Crystal record: Ru6GaGe (P-6m2)

This crystal was modelled from Ni3Ge (P63/mmc) by replacing Ni by Ru, then replacing 50% of the Ge by Ga in an ordered pattern.

Method
Structure relaxed by r2SCAN in our DFT code. Relaxed separately: the hybrid HSE06 (our DFT code), the machine-learned potential PET-OMAD-S and LAK (VASP).

Computing times, on virtual CPUs of a shared AMD EPYC server
Method | k-points | One run
r2SCAN (our DFT code) | 8×8×8 | 59 s on 1 CPU
r2SCAN (VASP) | 8×8×8 | not given
MS-B86bl (VASP) | 8×8×8 | not given
LAK (VASP) | 8×8×8 | not given
HSE06 (our DFT code) | 7×7×7 | 52 s on 6 CPUs
HISS (our DFT code) | 7×7×7 | 58 s on 6 CPUs
PET-OMAD-S | n/a | under 1 s on 1 CPU
One run is the wall time to compute the 8-atom cell from scratch, at fixed geometry with those k-points, plus any analysis of its bands, orbitals and charges, which differs between methods.

HSE06 tends to make a metal's bands too wide and its moments too large, so a GGA is often nearer to measurement. The density of states is a broadened average over interpolated bands, and can be 20% or more from the value at the Fermi level itself. A review of the runs doubts the density of states, as the average over energy may be far from the value at the Fermi level itself, and can even change the other way.

Structure
data_Ru6GaGe
_symmetry_space_group_name_H-M 'P-6m2'
_symmetry_Int_Tables_number 187
_cell_length_a 5.439
_cell_length_b 5.439
_cell_length_c 4.283
_cell_angle_alpha 90
_cell_angle_beta 90
_cell_angle_gamma 120
loop_
_atom_site_label
_atom_site_fract_x
_atom_site_fract_y
_atom_site_fract_z
Ru1 0.3375 0.1688 0
Ru2 0.1706 0.3413 0.5
Ga1 0.3333 0.6667 0
Ge1 0.6667 0.3333 0.5

Properties
Property | r2SCAN | HSE06 | PET-OMAD-S | LAK
Formation energy (eV/atom) | 0.102 | 0.079 | 0.064 | 0.066
Volume per atom (Å³) | 13.72 | 13.50 | 13.49 | 14.34
Density of states within 0.4 eV of E_F (states/eV per atom) | 1.27 | 0.95 | n/a | 1.30

It has no band gap in r2SCAN, and the states at the Fermi level are mainly Ru d. It has none in HSE06 or HISS either.

Stability
At 0 K, r2SCAN finds it unstable against strain. In r2SCAN it is unstable against its elements.